Relaxed structures: SnGeSi2O8

One point defect at a time was put into SnGeSi2O8: O vacancy (next to 1 Ge, 1 Si and 1 Sn); O interstitial. The perfect cell has 24 atoms. Its lattice was held, and the atoms relaxed.

A neutral O vacancy (next to 1 Ge, 1 Si and 1 Sn) in SnGeSi2O8 (Cmm2), 24-atom cell, relaxed in PBEsol (VASP):
23
Lattice="0 6.139 0 -6.2754 0 0 3.1377 -3.0695 5.7734" pbc="T T T"
Si 0 0.126 0.086
O 0 1.893 0.089
Si -3.138 2.989 0.074
O -3.138 4.805 0.101
O -3.138 1.176 0.222
O 0 4.386 0.189
Si -3.138 -0.186 1.344
O -5.001 0.032 1.422
O -1.274 0.032 1.422
O -4.369 3.017 1.398
O -1.906 3.017 1.398
Si 0 3.056 1.359
O -3.138 -1.182 2.733
O 0 1.855 2.731
O 0 4.244 2.695
Ge 0 -0.029 2.87
Ge -3.138 3.02 2.879
Sn -3.138 0.383 4.153
Sn 0 3.083 4.324
O -1.125 -0.079 4.416
O 1.125 -0.079 4.416
O -2.007 3.111 4.454
O 2.007 3.111 4.454

A neutral O interstitial in SnGeSi2O8 (Cmm2), 24-atom cell, relaxed in PBEsol (VASP):
25
Lattice="0 6.139 0 -6.2754 0 0 3.1377 -3.0695 5.7734" pbc="T T T"
Si -0.041 0.048 0.008
O -0.116 1.853 0.15
O -0.008 4.344 0.11
O -3.136 4.877 0.135
O -3.057 1.227 0.19
Si -3.091 3.055 0.165
O -5.035 0.016 1.27
O -1.246 -0.001 1.314
Si -3.093 -0.003 1.397
O -4.367 3.138 1.409
O -1.888 3.094 1.429
Si 0.053 3.136 1.39
O 0.131 1.972 2.643
O -3.14 -1.165 2.72
Ge 0.062 0.073 2.677
O -3.321 1.213 2.682
O -0.003 4.339 2.714
Ge -3.174 3.079 2.843
O -1.258 0.628 3.837
Sn -3.289 0.023 4.324
Sn -0.044 3.088 4.326
O 0.995 0.022 4.391
O -2.057 3.124 4.378
O 1.99 3.1 4.383
O -1.23 -0.429 4.827
